GaAsP2Te6 (R3)

GaAsP2Te6 was modelled from GaAsP2Se6 (R3; itself made from SnPS3 by substitution) by replacing Se by Te.

The geometry is from rVV10 (our DFT code, 420 eV cutoff) under symmetry constraints. Single-point runs followed with G0W0@PBE (VASP). Values from r2SCAN+rVV10 (our DFT code) follow a separate relaxation.

Computing times, on virtual CPUs of a shared Intel Xeon (Granite Rapids) server
Method | k-points | One run
rVV10 (our DFT code) | 5×5×5 | 2.7 min on 1 CPU
r2SCAN+rVV10 (our DFT code) | 5×5×5 | 76 s on 2 CPUs
PBE0@PBE (GPAW) | 3×3×3 | not given
G0W0@PBE (VASP) | 2×2×2 | not given
One run is the wall time to compute the 10-atom cell from scratch, at fixed geometry with those k-points, plus any analysis of its bands, orbitals and charges, which differs between methods.

A machine-learned potential finds that this structure, once disturbed, distorts and gains at least 31 meV per atom. The G0W0@PBE k-mesh misses a band edge, which was reached by a step of 0.31 eV along the rVV10 bands. Spin-orbit coupling is left out of the properties listed below, though the crystal holds Te. The formation energy's elemental references include orthorhombic P. The geometry comes from the rVV10 functional, which tends to make lattice constants too large, by up to about 3%.

The crystal is trigonal (R3). Its primitive cell in extended XYZ format, in Å:
10
Lattice="3.6131 2.086 6.8984 -3.6131 2.086 6.8984 0 -4.1721 6.8984" pbc="T T T"
P 0 0 11.63
P 0 0 9.359
Ga 0 0 3.653
As 0 0 16.892
Te 2.456 -0.425 12.231
Te -0.86 2.34 12.231
Te -1.597 -1.915 12.231
Te -2.348 0.02 8.416
Te 1.157 -2.044 8.416
Te 1.191 2.024 8.416

Property | rVV10 | G0W0@PBE | r2SCAN+rVV10
Band gap (eV) | 0.27 | 0.58 | 0.32
Formation energy (eV/atom) | 0.076 | n/a | n/a
Volume per atom (Å³) | 31.20 | n/a | 30.27
Bulk modulus (GPa) | 24 | n/a | n/a

The hybrid PBE0@PBE in the program GPAW disagrees on the band gap, giving 1.16 eV. LDA in the program GPAW disagrees on the volume per atom, giving 27.55 Å³.

At 0 K, rVV10 finds no imaginary vibration at the zone centre. In rVV10 it is unstable against its elements.